Cubic KPb2O6I from first principles

This crystal was modelled from NaPb2O6I (Fm-3m) by replacing Na by K.

Structure relaxed by PBE in the program Quantum ESPRESSO. Also run on that structure: the hybrid HSE06@PBE (GPAW). Relaxed separately: the machine-learned potential MACE-MPA-0.

Computing times, on virtual CPUs of a shared server
Method | k-points | One run
PBE (Quantum ESPRESSO) | 5×5×5 | 5 min on 2 CPUs
r2SCAN (VASP) | 5×5×5 | not given
HSE06@PBE (GPAW) | 3×3×3 | not given
MACE-MPA-0 | n/a | 1.4 s on 1 CPU
One run is the wall time to compute the 10-atom cell from scratch, at fixed geometry with those k-points, plus any analysis of its bands, orbitals and charges, which differs between methods.

A machine-learned potential finds that this structure, once disturbed, distorts and gains at least 152 meV per atom. The HSE06@PBE k-mesh misses a band edge, which was reached by a step of 0.62 eV along the PBE bands. Spin-orbit coupling is left out of the properties listed below, though the crystal holds I and Pb. The formation energy's elemental references include the I2 molecule.

The crystal is cubic (Fm-3m). Its primitive cell in POSCAR format:
KPb2O6I
1.0
0 4.3017 4.3017
4.3017 0 4.3017
4.3017 4.3017 0
O K I Pb
6 1 1 2
Direct
0.7793 0.7793 0.2207
0.2207 0.7793 0.2207
0.7793 0.2207 0.2207
0.2207 0.2207 0.7793
0.7793 0.2207 0.7793
0.2207 0.7793 0.7793
0.5 0.5 0.5
0 0 0
0.75 0.75 0.75
0.25 0.25 0.25

K has 6 O at 2.40 Å; I has 6 O at 1.90 Å.

Property | PBE | HSE06@PBE | MACE-MPA-0
Band gap (eV) | 2.22 | 3.74 | n/a
Formation energy (eV/atom) | −0.800 | n/a | −0.959
Volume per atom (Å³) | 15.92 | n/a | 16.03
Harmonic-mean electron mass (m_e) | 0.403 | n/a | n/a

In PBE the gap is direct; the valence edge is mainly O p; the conduction edge is mainly Pb p.

At 0 K, MACE-MPA-0 finds it unstable, with imaginary vibration at the zone centre (down to 228i cm⁻¹).